Relaxed structures: In4GaAl2N7

In In4GaAl2N7, one In atom in 8 (site 1 of 4) was replaced by Sn, Hg or Pb. All runs used one cell of 28 atoms, in which the atoms and the lattice relaxed.

In4GaAl2N7 (Cm), relaxed in r2SCAN:
{"group": "Cm", "cell": {"a": 14.667, "b": 3.334, "c": 8.248, "beta": 112.51}, "sites": [["Al", "2a", 0.0042, 0, 0.0044], ["Al", "2a", 0.2097, 0.5, 0.1426], ["Ga", "2a", 0.3581, 0.5, 0.5722], ["In", "2a", 0.0699, 0.5, 0.7282], ["In", "2a", 0.1445, 0, 0.4169], ["In", "2a", 0.2929, 0, 0.8608], ["In", "2a", 0.4202, 0, 0.2815], ["N", "2a", 0.0719, 0.5, 0.9937], ["N", "2a", 0.1443, 0, 0.6745], ["N", "2a", 0.2269, 0.5, 0.3832], ["N", "2a", 0.2663, 0, 0.1033], ["N", "2a", 0.3754, 0.5, 0.822], ["N", "2a", 0.4209, 0, 0.5415], ["N", "2a", 0.4948, 0.5, 0.2254]]}

In4GaAl2N7 (Cm), relaxed in PBEsol:
{"group": "Cm", "cell": {"a": 14.636, "b": 3.333, "c": 8.234, "beta": 112.43}, "sites": [["Al", "2a", 0.0042, 0, 0.004], ["Al", "2a", 0.2099, 0.5, 0.1424], ["Ga", "2a", 0.358, 0.5, 0.5723], ["In", "2a", 0.07, 0.5, 0.728], ["In", "2a", 0.1443, 0, 0.4168], ["In", "2a", 0.2929, 0, 0.8608], ["In", "2a", 0.4203, 0, 0.2816], ["N", "2a", 0.0718, 0.5, 0.9932], ["N", "2a", 0.1443, 0, 0.6746], ["N", "2a", 0.2268, 0.5, 0.3836], ["N", "2a", 0.2667, 0, 0.1033], ["N", "2a", 0.3749, 0.5, 0.8218], ["N", "2a", 0.4209, 0, 0.5416], ["N", "2a", 0.4949, 0.5, 0.226]]}

Sn substituting for In (site 1 of 4) in In4GaAl2N7 (Cm), 1 in 8, relaxed in r2SCAN:
28
Lattice="-0.0012 -6.6881 -0.0012 7.3273 -1.6707 -0.0233 4.2187 1.6742 7.6379" pbc="T T T"
N 6.264 -6.692 -0.002
N 6.25 -3.336 0.014
In 2.601 -5.015 1.058
In 2.582 -1.672 1.081
N 1.248 -3.354 1.368
N 1.252 0.01 1.371
In 5.452 -6.685 2.05
In 5.456 -3.345 2.062
N 4.202 -5.016 2.469
N 4.202 -1.669 2.459
Ga 8.078 -5.002 3.256
Ga 8.077 -1.681 3.257
N 7.03 -6.685 3.544
N 7.06 -3.342 3.485
In 3.401 -5.019 4.435
In 3.404 -1.668 4.432
N 9.421 -5.015 4.689
N 9.412 -1.669 4.691
In 6.284 -3.342 5.475
Sn 6.259 0.002 5.49
N 5.038 -5.053 5.916
N 5.037 -1.632 5.916
Al 8.922 -4.997 6.518
Al 8.921 -1.684 6.523
N 7.972 -3.342 6.835
N 7.916 0.005 6.797
Al 11.491 -3.333 7.592
Al 11.496 -0.003 7.594

Sn substituting for In (site 1 of 4) in In4GaAl2N7 (Cm), 1 in 8, relaxed in PBEsol:
28
Lattice="-0.0013 -6.6881 -0.0014 7.3129 -1.6706 -0.0183 4.2156 1.6744 7.6315" pbc="T T T"
N 6.251 -6.692 0.008
N 6.238 -3.337 0.023
In 2.597 -5.015 1.058
In 2.579 -1.673 1.08
N 1.254 -3.354 1.368
N 1.258 0.01 1.371
In 5.44 -6.685 2.053
In 5.445 -3.345 2.065
N 4.195 -5.016 2.468
N 4.195 -1.67 2.459
Ga 8.067 -5.002 3.256
Ga 8.065 -1.681 3.257
N 7.021 -6.685 3.537
N 7.048 -3.342 3.484
In 3.398 -5.019 4.433
In 3.4 -1.668 4.43
N 9.408 -5.015 4.687
N 9.399 -1.669 4.689
In 6.274 -3.342 5.471
Sn 6.249 0.002 5.484
N 5.03 -5.05 5.907
N 5.029 -1.635 5.907
Al 8.906 -4.997 6.519
Al 8.904 -1.684 6.523
N 7.956 -3.342 6.833
N 7.903 0.005 6.796
Al 11.472 -3.333 7.594
Al 11.478 -0.003 7.596

Hg substituting for In (site 1 of 4) in In4GaAl2N7 (Cm), 1 in 8, spin-polarized, relaxed in r2SCAN:
28
Lattice="0.0004 -6.6223 0.0002 7.4341 -1.656 -0.0751 4.225 1.6551 7.572" pbc="T T T"
Al 7.366 -1.646 -0.075
N 6.327 -6.614 0.025
N 6.351 -3.32 0.001
In 2.639 -4.967 1.026
In 2.642 -1.655 0.98
N 1.306 -3.303 1.336
N 1.302 -0.008 1.334
In 5.503 -6.624 2.039
In 5.51 -3.31 2.013
N 4.234 -4.962 2.448
N 4.229 -1.66 2.436
Ga 8.182 -4.96 3.161
Ga 8.188 -1.664 3.162
N 7.195 -6.625 3.334
N 7.137 -3.31 3.409
In 3.398 -4.96 4.403
In 3.41 -1.662 4.395
N 9.503 -4.961 4.601
N 9.522 -1.663 4.599
In 6.341 -3.313 5.394
Hg 6.299 0.002 5.365
N 4.951 -4.882 5.873
N 4.959 -1.739 5.871
Al 9.005 -4.965 6.446
Al 9.011 -1.66 6.44
N 8.032 -3.31 6.749
N 8.127 -0.004 6.799
Al 11.601 -3.322 7.497

Hg substituting for In (site 1 of 4) in In4GaAl2N7 (Cm), 1 in 8, spin-polarized, relaxed in PBEsol:
28
Lattice="0.0002 -6.6188 -0.0002 7.4166 -1.6549 -0.0673 4.2232 1.6548 7.5659" pbc="T T T"
N 6.313 -6.61 0.031
N 6.334 -3.318 0.008
In 2.635 -4.965 1.027
In 2.637 -1.654 0.984
N 1.309 -3.302 1.336
N 1.304 -0.007 1.335
In 5.494 -6.621 2.043
In 5.499 -3.308 2.016
N 4.227 -4.96 2.446
N 4.222 -1.659 2.436
Ga 8.165 -4.959 3.165
Ga 8.171 -1.66 3.167
N 7.173 -6.621 3.347
N 7.122 -3.308 3.41
In 3.399 -4.958 4.401
In 3.41 -1.661 4.394
N 9.488 -4.958 4.6
N 9.508 -1.661 4.598
In 6.328 -3.311 5.391
Hg 6.298 0.002 5.378
N 4.952 -4.889 5.861
N 4.96 -1.729 5.858
Al 8.986 -4.962 6.447
Al 8.991 -1.658 6.441
N 8.013 -3.308 6.746
N 8.106 -0.003 6.796
Al 11.583 -3.318 7.497
Al 11.572 0.009 7.497

Pb substituting for In (site 1 of 4) in In4GaAl2N7 (Cm), 1 in 8, relaxed in r2SCAN:
28
Lattice="-0.0001 -6.7008 -0.0004 7.3808 -1.6751 -0.0468 4.2245 1.6757 7.6363" pbc="T T T"
N 6.293 -6.695 0.027
N 6.312 -3.356 0.02
In 2.62 -5.024 1.041
In 2.633 -1.677 1.063
N 1.297 -3.344 1.348
N 1.296 -0.007 1.344
In 5.458 -6.7 2.042
In 5.481 -3.351 2.053
N 4.213 -5.02 2.471
N 4.224 -1.68 2.488
Ga 8.137 -5.008 3.204
Ga 8.143 -1.692 3.205
N 7.141 -6.702 3.373
N 7.103 -3.349 3.458
In 3.377 -5.016 4.433
In 3.385 -1.685 4.445
N 9.44 -5.024 4.669
N 9.46 -1.676 4.669
In 6.309 -3.351 5.455
Pb 6.279 0 5.452
N 4.96 -4.958 5.915
N 4.968 -1.743 5.923
Al 8.978 -5.01 6.518
Al 8.986 -1.689 6.52
N 8.007 -3.348 6.819
N 8.061 -0.001 6.869
Al 11.551 -3.36 7.587
Al 11.544 0.011 7.582

Pb substituting for In (site 1 of 4) in In4GaAl2N7 (Cm), 1 in 8, relaxed in PBEsol:
28
Lattice="-0.0007 -6.7019 -0.0019 7.3595 -1.6747 -0.0374 4.2226 1.6781 7.6353" pbc="T T T"
N 6.277 -6.696 0.033
Al 7.304 -5.034 -0.038
N 6.293 -3.355 0.03
In 2.614 -5.025 1.043
In 2.625 -1.677 1.068
N 1.296 -0.005 1.348
N 1.298 -3.346 1.351
In 5.443 -6.7 2.046
In 5.466 -3.35 2.059
N 4.204 -5.02 2.471
N 4.214 -1.679 2.488
Ga 8.117 -5.007 3.212
Ga 8.123 -1.691 3.213
N 7.118 -6.701 3.386
N 7.086 -3.348 3.463
In 3.376 -5.017 4.432
In 3.383 -1.683 4.445
N 9.423 -5.024 4.672
N 9.44 -1.674 4.674
In 6.298 -3.35 5.457
Pb 6.271 0.001 5.457
N 4.961 -4.966 5.91
N 4.968 -1.733 5.917
Al 8.957 -5.007 6.523
Al 8.964 -1.688 6.526
N 7.988 -3.347 6.823
N 8.038 0.002 6.87
Al 11.52 0.012 7.593
